Orthorhombic Sc2TaMn2 from first principles

This crystal was modelled from Sc2TaFe2 (Cmmm) by replacing Fe by Mn.

Method
We optimised the atoms and lattice with plane-wave r2SCAN in our DFT code, keeping the symmetry. For comparison we relaxed it with the hybrid HSE06 (our DFT code) and PBEsol (our DFT code).

Computing times, on virtual CPUs of a shared AMD EPYC server
Method | k-points | One run
r2SCAN (our DFT code) | 12×12×12 | 3.1 min on 2 CPUs
r2SCAN (VASP) | 12×12×12 | not given
PBEsol (our DFT code) | 12×12×12 | 2.2 min on 1 CPU
r2SCAN+rVV10 (our DFT code) | 12×12×12 | 84 s on 2 CPUs
HSE06 (our DFT code) | 10×10×10 | 79 s on 16 CPUs
PBEsol+DMFT (w2dynamics) | 12×12×12 | not given
One run is the wall time to compute the 5-atom cell from scratch, at fixed geometry with those k-points, plus any analysis of its bands, orbitals and charges, which differs between methods. DMFT's k-points and times are for primitive cells, which can have fewer atoms, and one run covers its bands and all the iterations of its loop.

A machine-learned potential finds that this structure, once disturbed, distorts and gains at least 42 meV per atom. r2SCAN tends to overstate a metal's moments. The formation energy's elemental references include antiferromagnetic fcc Mn. HSE06 tends to make a metal's bands too wide and its moments too large, so a GGA is often nearer to measurement. The density of states is a broadened average over interpolated bands, and can be 20% or more from the value at the Fermi level itself. Bulk Sc2TaMn2 was computed with parallel spins. At its relaxed geometry under PBEsol, one antiparallel start ends within 15 meV per magnetic atom, so the true order is left open. That test may not hold for r2SCAN, which finds much larger moments.

Properties
Formation energy (eV/atom): r2SCAN gives 0.075, PBEsol gives −0.037
Spin moment per atom (μB): r2SCAN gives 0.47, HSE06 gives 1.20, PBEsol gives 0.17
Volume per atom (Å³): r2SCAN gives 18.69, PBEsol gives 17.10
Density of states at E_F (states/eV per atom): r2SCAN gives 1.10, HSE06 gives 0.61, PBEsol gives 0.93

It has no band gap in r2SCAN, and the states at the Fermi level are mainly Mn d and Sc d. It has none in HSE06 either. Dynamical mean-field theory (PBEsol+DMFT in w2dynamics; U = 6 eV and J = 0.76 eV on Mn d) describes the paramagnet at 600 K. Such results depend on U and J. The paramagnet is a Fermi liquid. It has a mass enhancement of 1.6 and unscreened d moments of up to 0.8 μB.

Stability
At 0 K, PBEsol finds no imaginary vibration at the zone centre, though the machine-learned potential MACE-MPA-0 finds it unstable against strain. In r2SCAN it is unstable against its elements.

Structure
The crystal is orthorhombic (Cmmm). Its primitive cell in POSCAR format:
Sc2TaMn2
1.0
0 0 -3.0777
-3.1383 0 0
-1.5692 9.6729 0
Sc Mn Ta
2 2 1
Direct
0 0.8319 0.3362
0 0.1681 0.6638
0.5 0.5759 0.8482
0.5 0.4241 0.1518
0 0 0